Relaxed structures: Sr2TaSnO6

Hydrostatic pressure was applied to Sr2TaSnO6. The atoms and the lattice relaxed at each pressure.

Sr2TaSnO6 (P4/mmm), at 2.5 GPa, relaxed in PBE (VASP) (doubtful: the k-mesh, or the interpolation on it, may be too coarse):
{"group": "P4/mmm", "cell": {"a": 4.095, "c": 8.27}, "sites": [["O", "2e", 0, 0.5, 0.5], ["O", "2f", 0, 0.5, 0], ["O", "2g", 0, 0, 0.2601], ["Sn", "1a", 0, 0, 0], ["Sr", "2h", 0.5, 0.5, 0.2453], ["Ta", "1b", 0, 0, 0.5]]}

Sr2TaSnO6 (P4/mmm), at 5 GPa, relaxed in PBE (VASP) (doubtful: the k-mesh, or the interpolation on it, may be too coarse):
{"group": "P4/mmm", "cell": {"a": 4.067, "c": 8.215}, "sites": [["O", "2e", 0, 0.5, 0.5], ["O", "2f", 0, 0.5, 0], ["O", "2g", 0, 0, 0.258], ["Sn", "1a", 0, 0, 0], ["Sr", "2h", 0.5, 0.5, 0.2462], ["Ta", "1b", 0, 0, 0.5]]}

Sr2TaSnO6 (P4/mmm), at 10 GPa, relaxed in PBE (VASP):
{"group": "P4/mmm", "cell": {"a": 4.029, "c": 8.127}, "sites": [["O", "2e", 0, 0.5, 0.5], ["O", "2f", 0, 0.5, 0], ["O", "2g", 0, 0, 0.2562], ["Sn", "1a", 0, 0, 0], ["Sr", "2h", 0.5, 0.5, 0.2466], ["Ta", "1b", 0, 0, 0.5]]}
